CsGeI2Br (Fmmm)

This crystal was derived from CsPbI2Br (P21/m) by replacing Pb by Ge, then rearranging the Br and I atoms into a pattern of space group Fmmm.

Method
VASP relaxed the cell in PBE, with PBE PAW potentials (Ge_d, Br, I, Cs_sv), a 500 eV cutoff, Gaussian smearing of 0.02 eV. That geometry also served for the hybrid HSE06@PBE (GPAW).

Computing times, on virtual CPUs of a shared server
Method | k-points | One run
PBE (VASP) | 4×4×4 | not given
SCAN (VASP) | 4×4×4 | not given
HSE06@PBE (GPAW) | 2×2×2 | 2.2 min on 2 CPUs
One run is the wall time to compute the 10-atom cell from scratch, at fixed geometry with those k-points, plus any analysis of its bands, orbitals and charges, which differs between methods.

A machine-learned potential finds that this structure, once disturbed, distorts and gains at least 41 meV per atom. The HSE06@PBE k-mesh misses a band edge, which was reached by a step of 0.08 eV along the PBE bands. Spin-orbit coupling is left out of the properties listed below, though the crystal holds I. The formation energy's elemental references include the Br2 molecule and the I2 molecule. In PBE, the valence edge lies off the points of symmetry and was only roughly located, which at times puts the hole mass 10% or more off.

Structure
The crystal is orthorhombic (Fmmm). Its primitive cell in JSON:
{"lattice_angstrom": [[-4.3396, 5.9136, 0.0], [-4.3396, -5.9136, 0.0], [-4.3396, 0.0, 7.9494]], "species": ["I", "I", "I", "I", "Br", "Br", "Cs", "Cs", "Ge", "Ge"], "fractional": [[0.0, 0.5, 0.0], [0.5, 0.0, 0.0], [0.3646, 0.3646, 0.2709], [0.6354, 0.6354, 0.7291], [0.8786, 0.8786, 0.2427], [0.1214, 0.1214, 0.7573], [0.75, 0.25, 0.5], [0.25, 0.75, 0.5], [0.7606, 0.7606, 0.0], [0.2394, 0.2394, 0.0]]}

Stability
At 0 K, the machine-learned potential PET-OMat-S finds it unstable, with imaginary vibration at the zone centre (down to 92i cm⁻¹). In PBE another ordering, of space group Pmmm, lies 11 meV/atom lower.

Properties
Property | Method and value
Band gap (eV) | PBE gives 1.42, HSE06@PBE gives 2.01
Formation energy (eV/atom) | PBE gives −0.979
Volume per atom (Å³) | PBE gives 40.80
Harmonic-mean hole mass (m_e) | PBE gives 0.35

In PBE the gap is indirect; the valence edge is mainly I p and Ge s; the conduction edge is mainly Ge p.